Relaxed structures: Ti3SnO8

Biaxial strain was applied to Ti3SnO8 in the (001) plane. Positive strain is tensile. Indices refer to the conventional cell of the ordered crystal (C2/m). On the tetragonal axes of the simpler crystal in which Ti and Sn aren't told apart, (001) is of the type {100}. The atoms and the rest of the lattice relaxed, so that the only stress is the imposed one.

Ti3SnO8 (C2/m), relaxed in LDA (VASP):
{"group": "C2/m", "cell": {"a": 9.187, "b": 5.981, "c": 4.616, "beta": 90.03}, "sites": [["O", "4i", 0.1516, 0.5, 0.8195], ["O", "4i", 0.1554, 0, 0.8015], ["O", "8j", 0.1011, 0.2367, 0.3003], ["Sn", "2d", 0, 0.5, 0.5], ["Ti", "2c", 0, 0, 0.5], ["Ti", "4e", 0.25, 0.25, 0]]}

Ti3SnO8 (C2/m), -1.2% biaxial strain in the (001) plane, relaxed in LDA (VASP):
{"group": "C2/m", "cell": {"a": 9.077, "b": 5.91, "c": 4.687, "beta": 90.07}, "sites": [["O", "4i", 0.1475, 0.5, 0.8261], ["O", "4i", 0.1518, 0, 0.8075], ["O", "8j", 0.1051, 0.2365, 0.3064], ["Sn", "2d", 0, 0.5, 0.5], ["Ti", "2c", 0, 0, 0.5], ["Ti", "4e", 0.25, 0.25, 0]]}

Ti3SnO8 (C2/m), +1.2% biaxial strain in the (001) plane, relaxed in LDA (VASP):
{"group": "C2/m", "cell": {"a": 9.297, "b": 6.053, "c": 4.543, "beta": 90.01}, "sites": [["O", "4i", 0.1551, 0.5, 0.1863], ["O", "4i", 0.1581, 0, 0.2033], ["O", "8j", 0.098, 0.237, 0.7049], ["Sn", "2d", 0, 0.5, 0.5], ["Ti", "2c", 0, 0, 0.5], ["Ti", "4e", 0.25, 0.25, 0]]}

Ti3SnO8 (C2/m), +2.4% biaxial strain in the (001) plane, relaxed in LDA (VASP):
{"group": "C2/m", "cell": {"a": 9.407, "b": 6.125, "c": 4.473, "beta": 90.05}, "sites": [["O", "4i", 0.1576, 0.5, 0.1903], ["O", "4i", 0.1598, 0, 0.2065], ["O", "8j", 0.096, 0.2372, 0.7083], ["Sn", "2d", 0, 0.5, 0.5], ["Ti", "2c", 0, 0, 0.5], ["Ti", "4e", 0.25, 0.25, 0]]}

Ti3SnO8 (C2/m), +2.4% biaxial strain in the (001) plane, other dimensions held, relaxed in LDA (VASP):
{"group": "C2/m", "cell": {"a": 9.407, "b": 6.125, "c": 4.616, "beta": 90.03}, "sites": [["O", "4i", 0.1548, 0.5, 0.8163], ["O", "4i", 0.1579, 0, 0.8007], ["O", "8j", 0.0984, 0.2367, 0.2983], ["Sn", "2d", 0, 0.5, 0.5], ["Ti", "2c", 0, 0, 0.5], ["Ti", "4e", 0.25, 0.25, 0]]}
